Y5N (R-3m)

The starting structure is a calculated one, made by putting other elements into a structure from the Materials Project or the Crystallography Open Database and relaxing it with the learned potential PET-OMat.

The geometry is from r2SCAN (our DFT code, 500 eV cutoff) under symmetry constraints. Values from the hybrid HSE06 (our DFT code) and PBEsol (our DFT code) follow a separate relaxation.

Computing times, on virtual CPUs of a shared AMD EPYC server
Method | k-points | One run
r2SCAN (our DFT code) | 13×13×13 | 2.5 min on 1 CPU
r2SCAN (VASP) | 13×13×13 | not given
PBEsol (our DFT code) | 13×13×13 | 92 s on 1 CPU
r2SCAN+SOC (our DFT code) | 13×13×13 | 1.9 min on 4 CPUs
r2SCAN-L (VASP) | 13×13×13 | not given
HSE06 (our DFT code) | 11×11×11 | 35 s on 16 CPUs
One run is the wall time to compute the 6-atom cell from scratch, at fixed geometry with those k-points, plus any analysis of its bands, orbitals and charges, which differs between methods.

HSE06 tends to make a metal's bands too wide and its moments too large, so a GGA is often nearer to measurement. The density of states is a broadened average over interpolated bands, and can be 20% or more from the value at the Fermi level itself. The k-mesh alone can make changes of about 3% in the density of states, so its trend here is hardly resolved.

Formation energy (eV/atom): r2SCAN gives −0.595, HSE06 gives −0.548, PBEsol gives −0.584
Volume per atom (Å³): r2SCAN gives 26.94, HSE06 gives 26.94, PBEsol gives 25.56
Bulk modulus (GPa): PBEsol gives 56
Density of states at E_F (states/eV per atom): r2SCAN gives 1.00, HSE06 gives 0.83, PBEsol gives 1.03
Shear modulus (GPa): PBEsol gives 28
Debye temperature from elasticity (K): PBEsol gives 267

It has no band gap in r2SCAN, and the states at the Fermi level are mainly Y d. It has none in HSE06 either.

At 0 K, PBEsol finds no imaginary vibration at the zone centre.

The crystal is trigonal (R-3m). Its primitive cell in POSCAR format:
Y5N
1.0
-3.0638 -1.7689 0
3.0638 -1.7689 0
1.0213 1.7689 14.9157
N Y
1 5
Direct
0 0.5 0.5
0 0 0
0.3929 0.1964 0.5893
0.6071 0.8036 0.4107
0.7984 0.3992 0.1976
0.2016 0.6008 0.8024